Relaxed structures: CeNiAs

In CeNiAs, every Ni atom was replaced by Pd or Ir. Each began in the structure of CeNiAs, and the atoms and the lattice relaxed within its symmetry.

CeIrAs (P63/mmc), held on the lattice of CeNiAs, relaxed in PBEsol (VASP):
{"group": "P6_3/mmc", "cell": {"a": 4.042, "c": 7.857}, "sites": [["As", "2c", "1/3", "2/3", 0.25], ["Ce", "2a", 0, 0, 0], ["Ir", "2d", "1/3", "2/3", 0.75]]}
